Relaxed structures: SiGe

Biaxial strain was applied to SiGe in the (001) plane. Positive strain is tensile. Indices refer to the conventional cell of the ordered crystal (P21/m). On the cubic axes of the simpler crystal in which Si and Ge aren't told apart, (001) is of the type {110}. The atoms and the rest of the lattice relaxed, so that the only stress is the imposed one.

SiGe (P21/m), relaxed in PBEsol (our DFT code):
{"group": "P2_1/m", "cell": {"a": 5.534, "b": 3.923, "c": 7.848, "beta": 90.04}, "sites": [["Ge", "2e", 0.1194, 0.75, 0.2436], ["Ge", "2e", 0.3698, 0.75, 0.5017], ["Si", "2e", 0.1303, 0.75, 0.7557], ["Si", "2e", 0.3798, 0.75, 0.9982]]}

SiGe (P21/m), relaxed in LDA (CP2K):
{"group": "P2_1/m", "cell": {"a": 5.474, "b": 3.88, "c": 7.763, "beta": 90.04}, "sites": [["Ge", "2e", 0.1201, 0.75, 0.2446], ["Ge", "2e", 0.3707, 0.75, 0.5015], ["Si", "2e", 0.1297, 0.75, 0.7549], ["Si", "2e", 0.3791, 0.75, 0.9984]]}

SiGe (P21/m), -2% biaxial strain in the (001) plane, relaxed in PBEsol (our DFT code):
{"group": "P2_1/m", "cell": {"a": 5.423, "b": 3.845, "c": 7.933, "beta": 90.05}, "sites": [["Ge", "2e", 0.122, 0.75, 0.2437], ["Ge", "2e", 0.3673, 0.75, 0.5017], ["Si", "2e", 0.1323, 0.75, 0.7553], ["Si", "2e", 0.3777, 0.75, 0.9981]]}

SiGe (P21/m), -2% biaxial strain in the (001) plane, relaxed in PBE (GPAW):
{"group": "P2_1/m", "cell": {"a": 5.49, "b": 3.891, "c": 8.023, "beta": 90.08}, "sites": [["Ge", "2e", 0.1212, 0.75, 0.243], ["Ge", "2e", 0.367, 0.75, 0.5019], ["Si", "2e", 0.1332, 0.75, 0.7564], ["Si", "2e", 0.3787, 0.75, 0.9978]]}

SiGe (P21/m), -2% biaxial strain in the (001) plane, relaxed in r2SCAN (our DFT code):
{"group": "P2_1/m", "cell": {"a": 5.431, "b": 3.848, "c": 7.93, "beta": 90.04}, "sites": [["Ge", "2e", 0.122, 0.75, 0.2441], ["Ge", "2e", 0.3678, 0.75, 0.5018], ["Si", "2e", 0.1318, 0.75, 0.7551], ["Si", "2e", 0.3776, 0.75, 0.9982]]}

SiGe (P21/m), -1% biaxial strain in the (001) plane, relaxed in PBEsol (our DFT code):
{"group": "P2_1/m", "cell": {"a": 5.478, "b": 3.884, "c": 7.888, "beta": 90.05}, "sites": [["Ge", "2e", 0.1206, 0.75, 0.2437], ["Ge", "2e", 0.3686, 0.75, 0.5017], ["Si", "2e", 0.1312, 0.75, 0.7555], ["Si", "2e", 0.3788, 0.75, 0.9981]]}

SiGe (P21/m), -1% biaxial strain in the (001) plane, relaxed in PBE (GPAW):
{"group": "P2_1/m", "cell": {"a": 5.546, "b": 3.93, "c": 7.981, "beta": 90.07}, "sites": [["Ge", "2e", 0.1199, 0.75, 0.2429], ["Ge", "2e", 0.3683, 0.75, 0.5019], ["Si", "2e", 0.1322, 0.75, 0.7565], ["Si", "2e", 0.3797, 0.75, 0.9978]]}

SiGe (P21/m), -1% biaxial strain in the (001) plane, relaxed in r2SCAN (our DFT code):
{"group": "P2_1/m", "cell": {"a": 5.487, "b": 3.887, "c": 7.89, "beta": 90.04}, "sites": [["Ge", "2e", 0.1207, 0.75, 0.2441], ["Ge", "2e", 0.369, 0.75, 0.5018], ["Si", "2e", 0.1308, 0.75, 0.7553], ["Si", "2e", 0.3786, 0.75, 0.9982]]}

SiGe (P21/m), +1% biaxial strain in the (001) plane, relaxed in PBEsol (our DFT code):
{"group": "P2_1/m", "cell": {"a": 5.589, "b": 3.962, "c": 7.812, "beta": 90.04}, "sites": [["Ge", "2e", 0.1183, 0.75, 0.2435], ["Ge", "2e", 0.3708, 0.75, 0.5017], ["Si", "2e", 0.1296, 0.75, 0.7559], ["Si", "2e", 0.3807, 0.75, 0.9982]]}

SiGe (P21/m), +1% biaxial strain in the (001) plane, relaxed in PBE (GPAW):
{"group": "P2_1/m", "cell": {"a": 5.658, "b": 4.01, "c": 7.91, "beta": 90.07}, "sites": [["Ge", "2e", 0.1178, 0.75, 0.2428], ["Ge", "2e", 0.3703, 0.75, 0.5019], ["Si", "2e", 0.1307, 0.75, 0.7569], ["Si", "2e", 0.3813, 0.75, 0.9979]]}

SiGe (P21/m), +1% biaxial strain in the (001) plane, relaxed in r2SCAN (our DFT code):
{"group": "P2_1/m", "cell": {"a": 5.598, "b": 3.965, "c": 7.822, "beta": 90.03}, "sites": [["Ge", "2e", 0.1186, 0.75, 0.2439], ["Ge", "2e", 0.371, 0.75, 0.5018], ["Si", "2e", 0.1294, 0.75, 0.7556], ["Si", "2e", 0.3803, 0.75, 0.9983]]}

SiGe (P21/m), +2% biaxial strain in the (001) plane, relaxed in PBEsol (our DFT code):
{"group": "P2_1/m", "cell": {"a": 5.644, "b": 4.002, "c": 7.78, "beta": 90.04}, "sites": [["Ge", "2e", 0.1173, 0.75, 0.2434], ["Ge", "2e", 0.3716, 0.75, 0.5017], ["Si", "2e", 0.129, 0.75, 0.756], ["Si", "2e", 0.3814, 0.75, 0.9983]]}

SiGe (P21/m), +2% biaxial strain in the (001) plane, relaxed in PBE (GPAW):
{"group": "P2_1/m", "cell": {"a": 5.714, "b": 4.05, "c": 7.88, "beta": 90.07}, "sites": [["Ge", "2e", 0.1169, 0.75, 0.2427], ["Ge", "2e", 0.3711, 0.75, 0.5019], ["Si", "2e", 0.1302, 0.75, 0.757], ["Si", "2e", 0.3819, 0.75, 0.998]]}

SiGe (P21/m), +2% biaxial strain in the (001) plane, relaxed in r2SCAN (our DFT code):
{"group": "P2_1/m", "cell": {"a": 5.653, "b": 4.005, "c": 7.793, "beta": 90.03}, "sites": [["Ge", "2e", 0.1178, 0.75, 0.2438], ["Ge", "2e", 0.3718, 0.75, 0.5018], ["Si", "2e", 0.1289, 0.75, 0.7557], ["Si", "2e", 0.3809, 0.75, 0.9983]]}

SiGe (P21/m), +2% biaxial strain in the (001) plane, relaxed in LDA (CP2K):
{"group": "P2_1/m", "cell": {"a": 5.583, "b": 3.958, "c": 7.699, "beta": 90.03}, "sites": [["Ge", "2e", 0.1183, 0.75, 0.2444], ["Ge", "2e", 0.3724, 0.75, 0.5016], ["Si", "2e", 0.1284, 0.75, 0.7552], ["Si", "2e", 0.3807, 0.75, 0.9984]]}

SiGe (P21/m), +2% biaxial strain in the (001) plane, other dimensions held, relaxed in PBEsol (our DFT code):
{"group": "P2_1/m", "cell": {"a": 5.644, "b": 4.002, "c": 7.848, "beta": 90.04}, "sites": [["Ge", "2e", 0.1179, 0.75, 0.2435], ["Ge", "2e", 0.3711, 0.75, 0.5018], ["Si", "2e", 0.1295, 0.75, 0.756], ["Si", "2e", 0.3809, 0.75, 0.9982]]}

SiGe (P21/m), +2% biaxial strain in the (001) plane, other dimensions held, relaxed in PBE (GPAW):
{"group": "P2_1/m", "cell": {"a": 5.714, "b": 4.05, "c": 7.944, "beta": 90.07}, "sites": [["Ge", "2e", 0.1173, 0.75, 0.2427], ["Ge", "2e", 0.3706, 0.75, 0.502], ["Si", "2e", 0.1307, 0.75, 0.757], ["Si", "2e", 0.3815, 0.75, 0.998]]}

SiGe (P21/m), +2% biaxial strain in the (001) plane, other dimensions held, relaxed in r2SCAN (our DFT code):
{"group": "P2_1/m", "cell": {"a": 5.653, "b": 4.005, "c": 7.854, "beta": 90.04}, "sites": [["Ge", "2e", 0.1182, 0.75, 0.2439], ["Ge", "2e", 0.3713, 0.75, 0.5018], ["Si", "2e", 0.1294, 0.75, 0.7557], ["Si", "2e", 0.3804, 0.75, 0.9983]]}
